Relaxed structures: MoSeS

In MoSeS, one Se atom in 12 (site 2 of 2) was replaced by As or Te. All runs used one cell of 36 atoms, in which the atoms and the lattice relaxed.

As substituting for Se (site 2 of 2) in MoSeS (P-3m1), 1 in 12, relaxed in r2SCAN+D3(BJ) (VASP):
{"group": "P31m", "cell": {"a": 5.604, "c": 25.155}, "sites": [["As", "1a", 0, 0, 0.44], ["Mo", "1a", 0, 0, 0.1215], ["Mo", "1a", 0, 0, 0.627], ["Mo", "2b", "1/3", "2/3", 0.1216], ["Mo", "2b", "1/3", "2/3", 0.6268], ["Mo", "3c", 0, 0.3332, 0.3731], ["Mo", "3c", 0, 0.3333, 0.8786], ["S", "1a", 0, 0, 0.8176], ["S", "1a", 0, 0, 0.9395], ["S", "2b", "1/3", "2/3", 0.8176], ["S", "2b", "1/3", "2/3", 0.9395], ["S", "3c", 0, 0.3333, 0.1825], ["S", "3c", 0, 0.3334, 0.0606], ["Se", "1a", 0, 0, 0.3066], ["Se", "2b", "1/3", "2/3", 0.3058], ["Se", "2b", "1/3", "2/3", 0.4395], ["Se", "3c", 0, 0.3321, 0.5602], ["Se", "3c", 0, 0.3336, 0.6938]]}

As substituting for Se (site 2 of 2) in MoSeS (P-3m1), 1 in 12, relaxed in rev-vdW-DF2 (VASP):
{"group": "P31m", "cell": {"a": 5.603, "c": 25.183}, "sites": [["As", "1a", 0, 0, 0.4412], ["Mo", "1a", 0, 0, 0.1214], ["Mo", "1a", 0, 0, 0.6272], ["Mo", "2b", "1/3", "2/3", 0.1214], ["Mo", "2b", "1/3", "2/3", 0.6269], ["Mo", "3c", 0, 0.3333, 0.3729], ["Mo", "3c", 0, 0.3333, 0.8787], ["S", "1a", 0, 0, 0.8172], ["S", "1a", 0, 0, 0.9401], ["S", "2b", "1/3", "2/3", 0.8172], ["S", "2b", "1/3", "2/3", 0.9401], ["S", "3c", 0, 0.3333, 0.1829], ["S", "3c", 0, 0.3334, 0.06], ["Se", "1a", 0, 0, 0.3058], ["Se", "2b", "1/3", "2/3", 0.3048], ["Se", "2b", "1/3", "2/3", 0.4401], ["Se", "3c", 0, 0.3321, 0.5596], ["Se", "3c", 0, 0.3336, 0.6947]]}

Te substituting for Se (site 2 of 2) in MoSeS (P-3m1), 1 in 12, relaxed in r2SCAN+D3(BJ) (VASP):
{"group": "P31m", "cell": {"a": 5.614, "c": 25.495}, "sites": [["Mo", "1a", 0, 0, 0.1196], ["Mo", "1a", 0, 0, 0.6316], ["Mo", "2b", "1/3", "2/3", 0.1196], ["Mo", "2b", "1/3", "2/3", 0.6319], ["Mo", "3c", 0, 0.3333, 0.88], ["Mo", "3c", 0, 0.337, 0.3675], ["S", "1a", 0, 0, 0.8199], ["S", "1a", 0, 0, 0.94], ["S", "2b", "1/3", "2/3", 0.8199], ["S", "2b", "1/3", "2/3", 0.94], ["S", "3c", 0, 0.3332, 0.1797], ["S", "3c", 0, 0.3334, 0.0596], ["Se", "1a", 0, 0, 0.3028], ["Se", "2b", "1/3", "2/3", 0.3013], ["Se", "2b", "1/3", "2/3", 0.4336], ["Se", "3c", 0, 0.3328, 0.6977], ["Se", "3c", 0, 0.3346, 0.5659], ["Te", "1a", 0, 0, 0.4424]]}

Te substituting for Se (site 2 of 2) in MoSeS (P-3m1), 1 in 12, relaxed in rev-vdW-DF2 (VASP):
{"group": "P31m", "cell": {"a": 5.613, "c": 25.509}, "sites": [["Mo", "1a", 0, 0, 0.1195], ["Mo", "1a", 0, 0, 0.6316], ["Mo", "2b", "1/3", "2/3", 0.1195], ["Mo", "2b", "1/3", "2/3", 0.632], ["Mo", "3c", 0, 0.3333, 0.8801], ["Mo", "3c", 0, 0.3368, 0.3674], ["S", "1a", 0, 0, 0.8195], ["S", "1a", 0, 0, 0.9407], ["S", "2b", "1/3", "2/3", 0.8195], ["S", "2b", "1/3", "2/3", 0.9406], ["S", "3c", 0, 0.3332, 0.1802], ["S", "3c", 0, 0.3334, 0.059], ["Se", "1a", 0, 0, 0.3019], ["Se", "2b", "1/3", "2/3", 0.3004], ["Se", "2b", "1/3", "2/3", 0.4343], ["Se", "3c", 0, 0.3328, 0.6985], ["Se", "3c", 0, 0.3347, 0.5653], ["Te", "1a", 0, 0, 0.443]]}
